Relaxed structures: Ga2AlN2P

In Ga2AlN2P, one P atom in 6 was replaced by C, Si or Sb. All runs used one cell of 36 atoms, in which the atoms and the lattice relaxed.

Ga2AlN2P (P63mc), relaxed in PBEsol:
{"group": "P6_3mc", "cell": {"a": 3.359, "c": 16.732}, "sites": [["Al", "2b", "1/3", "2/3", 0.167], ["Ga", "2b", "1/3", "2/3", 0.5199], ["Ga", "2b", "1/3", "2/3", 0.8149], ["N", "2b", "1/3", "2/3", 0.2803], ["N", "2b", "1/3", "2/3", 0.6372], ["P", "2b", "1/3", "2/3", 0.9557]]}

Ga2AlN2P (P63mc), relaxed in HSE06:
{"group": "P6_3mc", "cell": {"a": 3.367, "c": 16.692}, "sites": [["Al", "2b", "1/3", "2/3", 0.8328], ["Ga", "2b", "1/3", "2/3", 0.1851], ["Ga", "2b", "1/3", "2/3", 0.4804], ["N", "2b", "1/3", "2/3", 0.3628], ["N", "2b", "1/3", "2/3", 0.7198], ["P", "2b", "1/3", "2/3", 0.044]]}

Ga2AlN2P (P63mc), relaxed in HISS:
{"group": "P6_3mc", "cell": {"a": 3.348, "c": 16.592}, "sites": [["Al", "2b", "1/3", "2/3", 0.6673], ["Ga", "2b", "1/3", "2/3", 0.0193], ["Ga", "2b", "1/3", "2/3", 0.3151], ["N", "2b", "1/3", "2/3", 0.1368], ["N", "2b", "1/3", "2/3", 0.7804], ["P", "2b", "1/3", "2/3", 0.4561]]}

C substituting for P in Ga2AlN2P (P63mc), 1 in 6, relaxed in r2SCAN:
{"group": "P31m", "cell": {"a": 5.755, "c": 16.568}, "sites": [["Al", "1a", 0, 0, 0.6645], ["Al", "2b", "1/3", "2/3", 0.6597], ["Al", "3c", 0, 0.3289, 0.1728], ["C", "1a", 0, 0, 0.4587], ["Ga", "1a", 0, 0, 0.0207], ["Ga", "1a", 0, 0, 0.3362], ["Ga", "2b", "1/3", "2/3", 0.023], ["Ga", "2b", "1/3", "2/3", 0.3186], ["Ga", "3c", 0, 0.2968, 0.5121], ["Ga", "3c", 0, 0.335, 0.8107], ["N", "1a", 0, 0, 0.1376], ["N", "1a", 0, 0, 0.7789], ["N", "2b", "1/3", "2/3", 0.1401], ["N", "2b", "1/3", "2/3", 0.7757], ["N", "3c", 0, 0.3283, 0.6326], ["N", "3c", 0, 0.3283, 0.2855], ["P", "2b", "1/3", "2/3", 0.4575], ["P", "3c", 0, 0.3355, 0.9543]]}

C substituting for P in Ga2AlN2P (P63mc), 1 in 6, relaxed in PBEsol:
{"group": "P31m", "cell": {"a": 5.747, "c": 16.575}, "sites": [["Al", "1a", 0, 0, 0.6645], ["Al", "2b", "1/3", "2/3", 0.6592], ["Al", "3c", 0, 0.3288, 0.1729], ["C", "1a", 0, 0, 0.4584], ["Ga", "1a", 0, 0, 0.0208], ["Ga", "1a", 0, 0, 0.3365], ["Ga", "2b", "1/3", "2/3", 0.0235], ["Ga", "2b", "1/3", "2/3", 0.3186], ["Ga", "3c", 0, 0.2962, 0.5124], ["Ga", "3c", 0, 0.3353, 0.8103], ["N", "1a", 0, 0, 0.1377], ["N", "1a", 0, 0, 0.7791], ["N", "2b", "1/3", "2/3", 0.1405], ["N", "2b", "1/3", "2/3", 0.7756], ["N", "3c", 0, 0.3278, 0.2859], ["N", "3c", 0, 0.3283, 0.6325], ["P", "2b", "1/3", "2/3", 0.4575], ["P", "3c", 0, 0.3359, 0.9538]]}

C substituting for P in Ga2AlN2P (P63mc), 1 in 6, relaxed in HSE06:
{"group": "P31m", "cell": {"a": 5.753, "c": 16.576}, "sites": [["Al", "1a", 0, 0, 0.6646], ["Al", "2b", "1/3", "2/3", 0.6596], ["Al", "3c", 0, 0.3286, 0.1732], ["C", "1a", 0, 0, 0.4587], ["Ga", "1a", 0, 0, 0.021], ["Ga", "1a", 0, 0, 0.3363], ["Ga", "2b", "1/3", "2/3", 0.0236], ["Ga", "2b", "1/3", "2/3", 0.3182], ["Ga", "3c", 0, 0.2965, 0.5125], ["Ga", "3c", 0, 0.3351, 0.8099], ["N", "1a", 0, 0, 0.1378], ["N", "1a", 0, 0, 0.7788], ["N", "2b", "1/3", "2/3", 0.1404], ["N", "2b", "1/3", "2/3", 0.7755], ["N", "3c", 0, 0.3282, 0.6327], ["N", "3c", 0, 0.3283, 0.2856], ["P", "2b", "1/3", "2/3", 0.4574], ["P", "3c", 0, 0.3357, 0.954]]}

C substituting for P in Ga2AlN2P (P63mc), 1 in 6, relaxed in HISS:
{"group": "P31m", "cell": {"a": 5.72, "c": 16.479}, "sites": [["Al", "1a", 0, 0, 0.6646], ["Al", "2b", "1/3", "2/3", 0.6598], ["Al", "3c", 0, 0.3287, 0.1732], ["C", "1a", 0, 0, 0.4586], ["Ga", "1a", 0, 0, 0.0209], ["Ga", "1a", 0, 0, 0.3362], ["Ga", "2b", "1/3", "2/3", 0.0234], ["Ga", "2b", "1/3", "2/3", 0.3184], ["Ga", "3c", 0, 0.2965, 0.5124], ["Ga", "3c", 0, 0.335, 0.8101], ["N", "1a", 0, 0, 0.1374], ["N", "1a", 0, 0, 0.779], ["N", "2b", "1/3", "2/3", 0.14], ["N", "2b", "1/3", "2/3", 0.7758], ["N", "3c", 0, 0.3281, 0.6324], ["N", "3c", 0, 0.3286, 0.2858], ["P", "2b", "1/3", "2/3", 0.4574], ["P", "3c", 0, 0.3356, 0.9541]]}

Si substituting for P in Ga2AlN2P (P63mc), 1 in 6, relaxed in r2SCAN:
{"group": "P31m", "cell": {"a": 5.797, "c": 16.881}, "sites": [["Al", "1a", 0, 0, 0.6681], ["Al", "2b", "1/3", "2/3", 0.6695], ["Al", "3c", 0, 0.3345, 0.1658], ["Ga", "1a", 0, 0, 0.0197], ["Ga", "1a", 0, 0, 0.3131], ["Ga", "2b", "1/3", "2/3", 0.0189], ["Ga", "2b", "1/3", "2/3", 0.3135], ["Ga", "3c", 0, 0.329, 0.523], ["Ga", "3c", 0, 0.3329, 0.816], ["N", "1a", 0, 0, 0.1359], ["N", "1a", 0, 0, 0.7804], ["N", "2b", "1/3", "2/3", 0.135], ["N", "2b", "1/3", "2/3", 0.7814], ["N", "3c", 0, 0.3362, 0.6394], ["N", "3c", 0, 0.3369, 0.2775], ["P", "2b", "1/3", "2/3", 0.456], ["P", "3c", 0, 0.3326, 0.9555], ["Si", "1a", 0, 0, 0.4523]]}

Si substituting for P in Ga2AlN2P (P63mc), 1 in 6, relaxed in PBEsol:
{"group": "P31m", "cell": {"a": 5.783, "c": 16.918}, "sites": [["Al", "1a", 0, 0, 0.6679], ["Al", "2b", "1/3", "2/3", 0.6694], ["Al", "3c", 0, 0.3346, 0.1658], ["Ga", "1a", 0, 0, 0.0204], ["Ga", "1a", 0, 0, 0.3123], ["Ga", "2b", "1/3", "2/3", 0.0195], ["Ga", "2b", "1/3", "2/3", 0.3135], ["Ga", "3c", 0, 0.3282, 0.5236], ["Ga", "3c", 0, 0.3328, 0.8157], ["N", "1a", 0, 0, 0.1362], ["N", "1a", 0, 0, 0.7805], ["N", "2b", "1/3", "2/3", 0.1351], ["N", "2b", "1/3", "2/3", 0.7816], ["N", "3c", 0, 0.3361, 0.6396], ["N", "3c", 0, 0.3367, 0.2777], ["P", "2b", "1/3", "2/3", 0.4556], ["P", "3c", 0, 0.3325, 0.955], ["Si", "1a", 0, 0, 0.4514]]}

Si substituting for P in Ga2AlN2P (P63mc), 1 in 6, relaxed in HSE06:
{"group": "P31m", "cell": {"a": 5.796, "c": 16.877}, "sites": [["Al", "1a", 0, 0, 0.6682], ["Al", "2b", "1/3", "2/3", 0.6697], ["Al", "3c", 0, 0.3346, 0.1658], ["Ga", "1a", 0, 0, 0.0199], ["Ga", "1a", 0, 0, 0.3124], ["Ga", "2b", "1/3", "2/3", 0.0191], ["Ga", "2b", "1/3", "2/3", 0.313], ["Ga", "3c", 0, 0.329, 0.5235], ["Ga", "3c", 0, 0.3328, 0.8158], ["N", "1a", 0, 0, 0.1361], ["N", "1a", 0, 0, 0.7805], ["N", "2b", "1/3", "2/3", 0.1351], ["N", "2b", "1/3", "2/3", 0.7815], ["N", "3c", 0, 0.3362, 0.6396], ["N", "3c", 0, 0.337, 0.2774], ["P", "2b", "1/3", "2/3", 0.4557], ["P", "3c", 0, 0.3326, 0.9554], ["Si", "1a", 0, 0, 0.4519]]}

Si substituting for P in Ga2AlN2P (P63mc), 1 in 6, relaxed in HISS:
{"group": "P31m", "cell": {"a": 5.764, "c": 16.773}, "sites": [["Al", "1a", 0, 0, 0.6685], ["Al", "2b", "1/3", "2/3", 0.6698], ["Al", "3c", 0, 0.3346, 0.1658], ["Ga", "1a", 0, 0, 0.0197], ["Ga", "1a", 0, 0, 0.3125], ["Ga", "2b", "1/3", "2/3", 0.0188], ["Ga", "2b", "1/3", "2/3", 0.3131], ["Ga", "3c", 0, 0.3292, 0.5233], ["Ga", "3c", 0, 0.3329, 0.8161], ["N", "1a", 0, 0, 0.1357], ["N", "1a", 0, 0, 0.7808], ["N", "2b", "1/3", "2/3", 0.1347], ["N", "2b", "1/3", "2/3", 0.7818], ["N", "3c", 0, 0.3361, 0.6392], ["N", "3c", 0, 0.3371, 0.2776], ["P", "2b", "1/3", "2/3", 0.4558], ["P", "3c", 0, 0.3326, 0.9556], ["Si", "1a", 0, 0, 0.4519]]}

Sb substituting for P in Ga2AlN2P (P63mc), 1 in 6, relaxed in r2SCAN:
{"group": "P31m", "cell": {"a": 5.862, "c": 16.933}, "sites": [["Al", "1a", 0, 0, 0.6698], ["Al", "2b", "1/3", "2/3", 0.6729], ["Al", "3c", 0, 0.3381, 0.163], ["Ga", "1a", 0, 0, 0.0194], ["Ga", "1a", 0, 0, 0.2997], ["Ga", "2b", "1/3", "2/3", 0.017], ["Ga", "2b", "1/3", "2/3", 0.3114], ["Ga", "3c", 0, 0.3322, 0.8177], ["Ga", "3c", 0, 0.3548, 0.5265], ["N", "1a", 0, 0, 0.1364], ["N", "1a", 0, 0, 0.7815], ["N", "2b", "1/3", "2/3", 0.1335], ["N", "2b", "1/3", "2/3", 0.7838], ["N", "3c", 0, 0.3376, 0.6418], ["N", "3c", 0, 0.3392, 0.2752], ["P", "2b", "1/3", "2/3", 0.4569], ["P", "3c", 0, 0.3314, 0.9566], ["Sb", "1a", 0, 0, 0.4499]]}

Sb substituting for P in Ga2AlN2P (P63mc), 1 in 6, relaxed in PBEsol:
{"group": "P31m", "cell": {"a": 5.844, "c": 16.978}, "sites": [["Al", "1a", 0, 0, 0.6695], ["Al", "2b", "1/3", "2/3", 0.6729], ["Al", "3c", 0, 0.3381, 0.163], ["Ga", "1a", 0, 0, 0.0203], ["Ga", "1a", 0, 0, 0.2992], ["Ga", "2b", "1/3", "2/3", 0.0178], ["Ga", "2b", "1/3", "2/3", 0.3112], ["Ga", "3c", 0, 0.332, 0.8172], ["Ga", "3c", 0, 0.3553, 0.527], ["N", "1a", 0, 0, 0.1369], ["N", "1a", 0, 0, 0.7815], ["N", "2b", "1/3", "2/3", 0.1337], ["N", "2b", "1/3", "2/3", 0.784], ["N", "3c", 0, 0.3375, 0.6419], ["N", "3c", 0, 0.3393, 0.2753], ["P", "2b", "1/3", "2/3", 0.4561], ["P", "3c", 0, 0.3312, 0.9562], ["Sb", "1a", 0, 0, 0.4493]]}

Sb substituting for P in Ga2AlN2P (P63mc), 1 in 6, relaxed in HSE06:
{"group": "P31m", "cell": {"a": 5.861, "c": 16.92}, "sites": [["Al", "1a", 0, 0, 0.6693], ["Al", "2b", "1/3", "2/3", 0.6727], ["Al", "3c", 0, 0.3382, 0.1635], ["Ga", "1a", 0, 0, 0.02], ["Ga", "1a", 0, 0, 0.3], ["Ga", "2b", "1/3", "2/3", 0.0175], ["Ga", "2b", "1/3", "2/3", 0.3115], ["Ga", "3c", 0, 0.3321, 0.8168], ["Ga", "3c", 0, 0.3549, 0.5264], ["N", "1a", 0, 0, 0.1368], ["N", "1a", 0, 0, 0.7812], ["N", "2b", "1/3", "2/3", 0.1338], ["N", "2b", "1/3", "2/3", 0.7836], ["N", "3c", 0, 0.3377, 0.6418], ["N", "3c", 0, 0.3392, 0.2754], ["P", "2b", "1/3", "2/3", 0.4567], ["P", "3c", 0, 0.3313, 0.9564], ["Sb", "1a", 0, 0, 0.4501]]}

Sb substituting for P in Ga2AlN2P (P63mc), 1 in 6, relaxed in HISS:
{"group": "P31m", "cell": {"a": 5.835, "c": 16.786}, "sites": [["Al", "1a", 0, 0, 0.6687], ["Al", "2b", "1/3", "2/3", 0.6721], ["Al", "3c", 0, 0.3381, 0.164], ["Ga", "1a", 0, 0, 0.0197], ["Ga", "1a", 0, 0, 0.3015], ["Ga", "2b", "1/3", "2/3", 0.0174], ["Ga", "2b", "1/3", "2/3", 0.3127], ["Ga", "3c", 0, 0.3321, 0.8166], ["Ga", "3c", 0, 0.3554, 0.5254], ["N", "1a", 0, 0, 0.1364], ["N", "1a", 0, 0, 0.7811], ["N", "2b", "1/3", "2/3", 0.1337], ["N", "2b", "1/3", "2/3", 0.7835], ["N", "3c", 0, 0.3381, 0.641], ["N", "3c", 0, 0.3391, 0.2761], ["P", "2b", "1/3", "2/3", 0.457], ["P", "3c", 0, 0.3314, 0.9564], ["Sb", "1a", 0, 0, 0.451]]}
